Hexagonal MgV6Ge6 from first principles

The starting structure is that of MgFe6Ge6 (P6/mmm), with Fe replaced by V.

VASP relaxed the atoms and the lattice in PBE, with PBE PAW potentials (Mg, V_pv, Ge_d), a 520 eV cutoff, Gaussian smearing of 0.1 eV and 6×6×3 k-points along the computed cell's own vectors. The spins are collinear and spin–orbit coupling is left out, so no moment has an orbital part. An atom's moment is the part within a sphere round it, so the atoms' moments needn't add up to the cell's.

Computing times, on virtual CPUs of a shared Intel Xeon server
Method | k-points | Work | Runs | Total CPU time
PBE (VASP) | 6×6×3 | 1 cell of 13 atoms, relaxed | 5 | 2.7 h
A total includes any relaxation, mostly from another method's geometry, and further runs for band edges, spin states, other properties or references, whose cells and meshes can differ.

The PBE formation energy is against the pure elements, each relaxed by the same method, and has no fitted corrections. In a test on known compounds, such values lay typically 0.05 eV per atom from measured enthalpies, and over 0.18 in one case of ten. It doesn't show whether the crystal is stable against other compounds.

Net spin moment of the 13-atom cell: PBE gives 0.00 μB
Formation energy: PBE gives −0.254 eV/atom
Volume: PBE gives 15.47 Å³ per atom

In PBE the state given has no atom with a moment of 0.1 μB or more, and no gap or one of under 0.1 eV. Its spins started with sizes of 2.5 μB on V. The crystal was first relaxed from a start with parallel spins, and two other patterns of signs were then tried at that geometry. Both ended with much the same moments as the first. An order that wasn't tried may lie lower. The relaxation kept the symmetry of the atoms and their starting spins. Any distortions of under 0.02 Å were then averaged out.

The crystal is hexagonal (P6/mmm). Its 13-atom cell in JSON:
{"lattice_angstrom": [[5.2112, 0.0, 0.0], [-2.6056, 4.513, 0.0], [0.0, 0.0, 8.5523]], "species": ["Mg", "V", "V", "V", "V", "V", "V", "Ge", "Ge", "Ge", "Ge", "Ge", "Ge"], "fractional": [[0.0, 0.0, 0.0], [0.0, 0.5, 0.2504], [0.5, 0.0, 0.2504], [0.5, 0.5, 0.2504], [0.0, 0.5, 0.7496], [0.5, 0.0, 0.7496], [0.5, 0.5, 0.7496], [0.0, 0.0, 0.3061], [0.0, 0.0, 0.6939], [0.6667, 0.3333, 0.0], [0.3333, 0.6667, 0.0], [0.6667, 0.3333, 0.5], [0.3333, 0.6667, 0.5]]}

Spin moments in μB, in the same order of atoms:
PBE: 0.00 0.00 0.00 0.00 0.00 0.00 0.00 0.00 0.00 0.00 0.00 0.00 0.00